Crystal record: K2MgZrSe3S (P1)

This crystal was modelled from K2MgZrS4 (P2/m) by replacing 75% of the S by Se in an ordered pattern, then rearranging the Se and S atoms into a pattern of space group P1.

Method
VASP relaxed the cell in HSE06, with PBE PAW potentials (Mg, S, K_sv, Se, Zr_sv), a 450 eV cutoff, Gaussian smearing of 0.02 eV, 25% exact exchange screened at 0.2 1/Å, and energies, forces and stresses corrected to twice the k-points along each axis by r2SCAN's change. A copy was also relaxed with r2SCAN (VASP).

Computing times, on virtual CPUs of a shared Intel Xeon server
Method | k-points | One run
HSE06 (VASP) | 2×2×2 | 12 min on 16 CPUs
r2SCAN (VASP) | 4×4×4 | 4.6 min on 12 CPUs
SCAN (VASP) | 4×4×4 | 8.4 min on 4 CPUs
SCAN+rVV10 (VASP) | 4×4×4 | 11 min on 4 CPUs
M05 (VASP) | 2×2×2 | 16 min on 16 CPUs
One run is the wall time to compute the 16-atom cell from scratch, at fixed geometry with those k-points, plus any analysis of its bands, orbitals and charges, which differs between methods. Semilocal runs correct the energies, forces and stresses of HSE06 (VASP) for a coarse k-mesh, and a single run's time leaves them out.

The formation energy's elemental references include the S8 molecule. The HSE06 k-mesh is coarse, which can put its gap about 0.05 eV off.

Structure
Triclinic, P1 (No. 1), with a = 7.902 Å, b = 7.932 Å, c = 8.782 Å, α = 63.2°, β = 63.3°, γ = 60.2°
Mg (0.494, 0.996, 0.510), (0.000, 0.999, 0.506)
Se (0.225, 0.236, 0.315), (0.722, 0.239, 0.316), (0.769, 0.764, 0.702), (0.260, 0.273, 0.708), (0.233, 0.725, 0.307), (0.734, 0.729, 0.305)
S (0.275, 0.760, 0.688), (0.760, 0.287, 0.694)
K (0.997, 0.001, 0.997), (0.500, 0.004, 0.004), (0.000, 0.502, 0.005), (0.496, 0.501, 0.000)
Zr (0.992, 0.496, 0.510), (0.496, 0.504, 0.511)

Stability
At 0 K, the machine-learned potential PET-OMat-S finds no imaginary vibration at the zone centre. In HSE06 another ordering, of space group Pm, lies 4 meV/atom lower.

Properties
Property | Method and value
Band gap (eV) | HSE06 gives 1.71, r2SCAN gives 1.20
Formation energy (eV/atom) | HSE06 gives −1.507, r2SCAN gives −1.593
Volume per atom (Å³) | HSE06 gives 25.48, r2SCAN gives 25.47

In HSE06 the gap is direct in this ordered cell; the valence edge is mainly Se p; the conduction edge is mainly Zr d. M05 typically makes a semiconductor's gap 0.8 eV too wide. The hybrid M05 in the program VASP disagrees on the band gap, giving 2.69 eV.